Relaxed structures: SrIr2

In SrIr2, every Sr atom was replaced by Ca, Zr or La. Each began in the structure of SrIr2, and the atoms and the lattice relaxed within its symmetry.

SrIr2 (Fd-3m), relaxed in WC (GPAW):
{"group": "Fd-3m", "origin": 2, "cell": {"a": 7.661}, "sites": [["Ir", "16d", 0, 0, 0.5], ["Sr", "8a", 0.125, 0.125, 0.125]]}

CaIr2 (Fd-3m), relaxed in WC (GPAW):
{"group": "Fd-3m", "origin": 2, "cell": {"a": 7.502}, "sites": [["Ca", "8a", 0.125, 0.125, 0.125], ["Ir", "16d", 0, 0, 0.5]]}

ZrIr2 (Fd-3m), unstable to distortion according to a learned potential, relaxed in PBEsol (VASP):
{"group": "Fd-3m", "origin": 2, "cell": {"a": 7.35}, "sites": [["Ir", "16d", 0, 0, 0.5], ["Zr", "8a", 0.125, 0.125, 0.125]]}

ZrIr2 (Fd-3m), unstable to distortion according to a learned potential, relaxed in WC (GPAW):
{"group": "Fd-3m", "origin": 2, "cell": {"a": 7.355}, "sites": [["Ir", "16d", 0, 0, 0.5], ["Zr", "8a", 0.125, 0.125, 0.125]]}

LaIr2 (Fd-3m), relaxed in WC (GPAW):
{"group": "Fd-3m", "origin": 2, "cell": {"a": 7.657}, "sites": [["Ir", "16d", 0, 0, 0.5], ["La", "8a", 0.125, 0.125, 0.125]]}

CaIr2 (Fd-3m), held on the lattice of SrIr2, relaxed in WC (GPAW):
{"group": "Fd-3m", "origin": 2, "cell": {"a": 7.661}, "sites": [["Ca", "8a", 0.125, 0.125, 0.125], ["Ir", "16d", 0, 0, 0.5]]}
